Relaxed structures: Sc3CoAg2

One point defect at a time was put into Sc3CoAg2: Sc vacancy (14-fold site); Ag vacancy (next to 6 Ag and 8 Sc). The perfect cell has 36 atoms. Its lattice was held, and the atoms relaxed.

A neutral Sc vacancy (14-fold site) in Sc3CoAg2 (Cmmm), 36-atom cell, relaxed in r2SCAN:
35
Lattice="-4.6311 0 6.8357 6.9467 -6.9099 0 6.9467 6.9099 0" pbc="T T T"
Co 4.686 -2.314 0.002
Co 4.686 2.314 0.002
Sc 4.72 -4.524 1.447
Sc 2.296 -2.199 1.386
Sc 2.296 2.199 1.386
Sc 4.72 4.524 1.447
Sc 7.047 -2.406 1.503
Ag 0.09 0 1.539
Sc 9.33 0 1.525
Sc 7.047 2.406 1.503
Sc 4.683 0 1.596
Ag 2.428 -4.606 3.343
Ag 4.649 -2.318 3.313
Ag 4.649 2.318 3.313
Ag 2.428 4.606 3.343
Ag 0.054 -2.192 3.376
Ag -2.265 0 3.392
Ag 0.054 2.192 3.376
Ag 2.297 0 3.466
Ag 7.133 0 3.462
Sc 2.373 -2.352 5.238
Sc 7.039 -2.423 5.196
Sc 4.706 0 5.177
Sc 2.373 2.352 5.238
Sc 7.039 2.423 5.196
Sc 4.7 -4.496 5.27
Sc 4.7 4.496 5.27
Sc -0.146 0 5.414
Sc 9.556 0 5.483
Co 2.376 -4.43 6.684
Ag 7.038 0 6.743
Co 2.376 4.43 6.684
Co 4.724 -2.33 6.814
Ag 2.329 0 6.758
Co 4.724 2.33 6.814

A neutral Sc vacancy (14-fold site) in Sc3CoAg2 (Cmmm), 36-atom cell, relaxed in PBEsol:
35
Lattice="-4.5932 0 6.7636 6.8898 -6.8455 0 6.8898 6.8455 0" pbc="T T T"
Co 4.654 -2.284 0.008
Co 4.654 2.284 0.008
Sc 4.68 -4.487 1.438
Sc 2.279 -2.179 1.386
Sc 2.279 2.179 1.386
Sc 4.68 4.487 1.438
Sc 6.99 -2.388 1.493
Ag 0.098 0 1.498
Sc 9.257 0 1.512
Sc 6.99 2.388 1.493
Sc 4.637 0 1.582
Ag 2.411 -4.567 3.313
Ag 4.609 -2.299 3.279
Ag 0.051 -2.161 3.338
Ag -2.234 0 3.342
Ag 0.051 2.161 3.338
Ag 4.609 2.299 3.279
Ag 2.411 4.567 3.313
Ag 2.268 0 3.432
Ag 7.076 0 3.43
Sc 6.978 -2.408 5.14
Sc 4.664 0 5.116
Sc 6.978 2.408 5.14
Sc 4.662 -4.454 5.218
Sc 2.355 -2.333 5.179
Sc 2.355 2.333 5.179
Sc 4.662 4.454 5.218
Sc -0.14 0 5.346
Sc 9.473 0 5.401
Co 2.352 -4.398 6.613
Co 2.352 4.398 6.613
Co 4.684 -2.3 6.745
Ag 2.31 0 6.699
Ag 6.98 0 6.655
Co 4.684 2.3 6.745

A neutral Sc vacancy (14-fold site) in Sc3CoAg2 (Cmmm), 36-atom cell, relaxed in r2SCAN+rVV10:
35
Lattice="-4.6154 0 6.7938 6.9231 -6.8866 0 6.9231 6.8866 0" pbc="T T T"
Co 4.673 -2.306 0.002
Co 4.673 2.306 0.002
Sc 4.704 -4.511 1.444
Sc 2.287 -2.186 1.383
Sc 2.287 2.186 1.383
Sc 4.704 4.511 1.444
Sc 7.022 -2.398 1.501
Ag 0.093 0 1.525
Sc 9.299 0 1.52
Sc 7.022 2.398 1.501
Sc 4.665 0 1.591
Ag 2.42 -4.591 3.322
Ag 4.632 -2.311 3.297
Ag 4.632 2.311 3.297
Ag 2.42 4.591 3.322
Ag 0.053 -2.179 3.353
Ag -2.249 0 3.36
Ag 2.282 0 3.448
Ag 7.109 0 3.439
Ag 0.053 2.179 3.353
Sc 4.69 0 5.141
Sc 4.686 -4.485 5.234
Sc 7.013 -2.414 5.158
Sc 2.364 -2.344 5.203
Sc 2.364 2.344 5.203
Sc 7.013 2.414 5.158
Sc 4.686 4.485 5.234
Sc -0.146 0 5.38
Sc 9.526 0 5.439
Co 2.366 -4.422 6.646
Co 2.366 4.422 6.646
Ag 2.322 0 6.723
Ag 7.019 0 6.699
Co 4.705 -2.32 6.77
Co 4.705 2.32 6.77

A neutral Ag vacancy (next to 6 Ag and 8 Sc) in Sc3CoAg2 (Cmmm), 36-atom cell, relaxed in r2SCAN:
{"group": "C2/m", "cell": {"a": 13.893, "b": 13.82, "c": 8.257, "beta": 124.12}, "sites": [["Ag", "2a", 0, 0, 0], ["Ag", "4h", 0, 0.1646, 0.5], ["Ag", "4i", 0.1659, 0.5, 0.0071], ["Ag", "4i", 0.1686, 0, 0.5029], ["Ag", "8j", 0.1708, 0.332, 0.5], ["Co", "4g", 0, 0.3337, 0], ["Co", "8j", 0.1665, 0.1686, 0.9983], ["Sc", "4i", 0.0763, 0.5, 0.2387], ["Sc", "4i", 0.0895, 0, 0.7684], ["Sc", "4i", 0.248, 0, 0.2359], ["Sc", "8j", 0.0746, 0.1735, 0.224], ["Sc", "8j", 0.0908, 0.3271, 0.7717], ["Sc", "8j", 0.2414, 0.3263, 0.2234]]}

A neutral Ag vacancy (next to 6 Ag and 8 Sc) in Sc3CoAg2 (Cmmm), 36-atom cell, relaxed in PBEsol:
{"group": "C2/m", "cell": {"a": 13.78, "b": 13.691, "c": 8.176, "beta": 124.18}, "sites": [["Ag", "2a", 0, 0, 0], ["Ag", "4h", 0, 0.1645, 0.5], ["Ag", "4i", 0.1659, 0.5, 0.0085], ["Ag", "4i", 0.1686, 0, 0.5025], ["Ag", "8j", 0.1712, 0.3319, 0.5001], ["Co", "4g", 0, 0.3356, 0], ["Co", "8j", 0.1663, 0.1672, 0.9977], ["Sc", "4i", 0.0762, 0.5, 0.2401], ["Sc", "4i", 0.0893, 0, 0.768], ["Sc", "4i", 0.2487, 0, 0.2362], ["Sc", "8j", 0.0744, 0.1738, 0.2238], ["Sc", "8j", 0.0905, 0.3273, 0.7709], ["Sc", "8j", 0.2414, 0.3259, 0.2229]]}

A neutral Ag vacancy (next to 6 Ag and 8 Sc) in Sc3CoAg2 (Cmmm), 36-atom cell, relaxed in r2SCAN+rVV10:
{"group": "C2/m", "cell": {"a": 13.846, "b": 13.773, "c": 8.213, "beta": 124.19}, "sites": [["Ag", "2a", 0, 0, 0], ["Ag", "4h", 0, 0.1645, 0.5], ["Ag", "4i", 0.1659, 0.5, 0.0085], ["Ag", "4i", 0.1688, 0, 0.5035], ["Ag", "8j", 0.1711, 0.3319, 0.4999], ["Co", "4g", 0, 0.3339, 0], ["Co", "8j", 0.1663, 0.1685, 0.998], ["Sc", "4i", 0.0763, 0.5, 0.2402], ["Sc", "4i", 0.0893, 0, 0.768], ["Sc", "4i", 0.2487, 0, 0.2366], ["Sc", "8j", 0.0747, 0.1734, 0.2247], ["Sc", "8j", 0.0904, 0.3277, 0.7703], ["Sc", "8j", 0.2416, 0.3263, 0.2239]]}
